Crystal record: Cu2AgTaSe4 (P-42m)

Cu2AgTaSe4 was built from Cu3TaTe4 (P-43m) by replacing Te by Se, then replacing 33.3% of the Cu by Ag in an ordered pattern.

Quantum ESPRESSO relaxed the cell in PBEsol, with GBRV 1.5 ultrasoft PBEsol pseudopotentials, cutoffs of 50 Ry for the orbitals and 400 Ry for the density, and Gaussian smearing of 0.02 eV. A copy was also relaxed with the machine-learned potential PET-OMat-S.

Computing times, on virtual CPUs of a shared server
Method | k-points | One run
PBEsol (Quantum ESPRESSO) | 5×5×5 | 2.5 min on 4 CPUs
PET-OMat-S | n/a | under 1 s on 1 CPU
One run is the wall time to compute the 8-atom cell from scratch, at fixed geometry with those k-points, plus any analysis of its bands, orbitals and charges, which differs between methods.

The crystal is tetragonal (P-42m). Its primitive cell in fractional coordinates:
a, b, c = 5.635, 6.004, 5.635 Å; α, β, γ = 90°, 90°, 90°
Ag 0 0.5 0
Cu 0.5 0 0
Cu 0 0 0.5
Se 0.2562 0.7731 0.7438
Se 0.2562 0.2269 0.2562
Se 0.7438 0.2269 0.7438
Se 0.7438 0.7731 0.2562
Ta 0 0 0

Band gap (eV): PBEsol gives 1.45
Formation energy (eV/atom): PBEsol gives −0.449, PET-OMat-S gives −0.501
Volume per atom (Å³): PBEsol gives 23.83, PET-OMat-S gives 25.56
Bulk modulus (GPa): PET-OMat-S gives 30

In PBEsol the gap is indirect; the valence edge is mainly Se p and Cu d.

At 0 K, PET-OMat-S finds no imaginary vibration in a supercell of 64 atoms.